Trigonal Rb3HCl2 from first principles

The starting structure is a calculated one from the Open Quantum Materials Database.

Method
Structure relaxed by r2SCAN in our DFT code. Also run on that structure: the hybrid HSE06 (Quantum ESPRESSO) and RPA@r2SCAN (VASP). Relaxed separately: PBEsol (our DFT code).

Computing times, on virtual CPUs of a shared AMD EPYC server
Method | k-points | One run
r2SCAN (our DFT code) | 6×6×2 | 14 s on 1 CPU
PBEsol (our DFT code) | 6×6×2 | 8.9 s on 1 CPU
r2SCAN+rVV10 (VASP) | 6×6×2 | not given
DSH (VASP) | 4×4×1 | not given
HSE06 (Quantum ESPRESSO) | 4×4×1 | not given
RPA@r2SCAN (VASP) | n/a | not given
HSE06+BSE (VASP) | 9×9×3 | not given
One run is the wall time to compute the 6-atom cell from scratch, at fixed geometry with those k-points, plus any analysis of its bands, orbitals and charges, which differs between methods. One run of DSH (VASP) leaves out the run for its permittivity. The time of a method with +BSE in its name includes its semilocal bands and screening, but not the run whose gap it borrows. The RPA's time for a cell covers about twenty starts of its program, on the primitive cell and several k-meshes, which count as one run.

The HSE06 k-mesh misses a band edge, which was reached by a step of 0.57 eV along the r2SCAN bands. The RPA's numerical error is about 5 meV per atom in a crystal with a clear gap and 15 in one without, or at times three times that, so it doesn't resolve smaller differences.

Structure
The crystal is trigonal, P-3m1 (No. 164), with a = 4.547 Å, c = 11.190 Å. Its sites are H 1b (0, 0, 1/2); Cl 2d (2/3, 1/3, 0.1759); Rb 1a (0, 0, 0), 2d (1/3, 2/3, 0.3518).

Stability
At 0 K, r2SCAN finds no imaginary vibration at the zone centre.

Properties
Property | Method and value
Band gap (eV) | r2SCAN gives 3.76, HSE06 gives 4.29, PBEsol gives 3.20
Formation energy (eV/atom) | r2SCAN gives −1.564, PBEsol gives −1.383, RPA@r2SCAN gives −1.578
Volume per atom (Å³) | r2SCAN gives 33.39, PBEsol gives 32.28
Mean static permittivity | r2SCAN gives 5.7, PBEsol gives 6.4
Bulk modulus (GPa) | PBEsol gives 14
Harmonic-mean electron mass (m_e) | r2SCAN gives 0.481, PBEsol gives 0.460
Mean electronic permittivity | r2SCAN gives 2.35, PBEsol gives 2.53
Shear modulus (GPa) | PBEsol gives 8
Debye temperature from elasticity (K) | PBEsol gives 174

In r2SCAN the gap is indirect; the valence edge is mainly H s. The hybrid DSH in the program VASP disagrees on the band gap, giving 6.56 eV. Excitons were added by the Bethe-Salpeter equation (HSE06+BSE, in VASP), on PBEsol bands moved rigidly to the gap of HSE06. In tests, such excitons' binding energies lay up to 35% above those of published calculations. The ions are held still. In a polar crystal their screening weakens the real binding, at times severalfold if it is well under 1 eV. The equation's k-mesh and limited bands can put its refractive index 5% off, or 10% near the absorption edge. HSE06's gap is often 1 to 3 eV too narrow in a wide-gap crystal, and about 1 eV in a thin film, which puts the excitons too low by as much, and an index up to 15% too high. In HSE06+BSE, the lowest direct exciton's binding energy is 1.35 eV, the lowest bright exciton's energy is 3.46 eV and the mean refractive index at 589 nm is 1.78. The binding energy counts from the smallest direct gap, and that exciton is bright. The cohesive energies that follow leave out zero-point motion and spin-orbit coupling. Auxiliary-field quantum Monte Carlo (AFQMC, in our DFT code with VASP) gives a cohesive energy of 2.79 ± 0.08 eV/atom at the r2SCAN geometry, while PBEsol gives 2.71, r2SCAN gives 2.75, Hartree-Fock gives 2.08 and the RPA on Hartree-Fock's orbitals gives 2.70.